Computed properties of CaMgHg2Zn3S7 (Cm)

This crystal was derived from Mg2Cd2Zn3S7 (Cm; itself made from ZnS by substitution) by replacing Cd by Hg, then replacing 50% of the Mg by Ca in an ordered pattern.

We optimised the atoms and lattice with plane-wave HSE06 in VASP, keeping the symmetry. For comparison we relaxed it with r2SCAN (VASP) and the machine-learned potential MACE-MPA-0.

Computing times, on virtual CPUs of a shared Intel Xeon server
Method | k-points | One run
HSE06 (VASP) | 3×2×3 | 5.7 min on 16 CPUs
r2SCAN (VASP) | 6×5×6 | 5.4 min on 16 CPUs
MACE-MPA-0 | n/a | under 1 s on 1 CPU
One run is the wall time to compute the 14-atom cell from scratch, at fixed geometry with those k-points, plus any analysis of its bands, orbitals and charges, which differs between methods. Semilocal runs correct the energies, forces and stresses of HSE06 (VASP) for a coarse k-mesh, and a single run's time leaves them out.

Spin-orbit coupling is left out of the properties listed below, though the crystal holds Hg. The formation energy's elemental references include the S8 molecule. The HSE06 k-mesh is coarse, which can put its gap about 0.1 eV off.

Method | Band gap (eV) | Formation energy (eV/atom) | Volume per atom (Å³) | Bulk modulus (GPa)
HSE06 | 2.39 | −0.947 | 23.34 | n/a
r2SCAN | 1.73 | −0.986 | 23.14 | n/a
MACE-MPA-0 | n/a | −0.830 | 23.92 | 53

In HSE06 the gap is direct; the valence edge is mainly S p; the conduction edge is mainly S s and Hg s.

At 0 K, MACE-MPA-0 finds no imaginary vibration in a supercell of 56 atoms. Its HSE06 energy of mixing from Mg2Hg2Zn3S7 and Ca2Hg2Zn3S7 in the Cm structure is +5 meV/atom.

The crystal is monoclinic (Cm). Its primitive cell in extended XYZ format, in Å:
14
Lattice="0 4.0276 0 -1.1238 0 5.5376 14.6408 -2.0138 0.0635" pbc="T T T"
Ca 0.007 0 0.011
Mg 5.567 2.014 4.01
S -0.674 2.014 3.867
S 1.877 0 1.964
S 3.259 2.014 4.836
S 5.946 0 2.669
S 8.293 2.014 0.356
S 9.544 0 3.508
S 12.068 2.014 0.869
Zn 1.593 2.014 3.174
Zn 8.07 0 1.65
Zn 9.261 2.014 4.796
Hg 4.154 0 0.849
Hg 11.856 0 2.431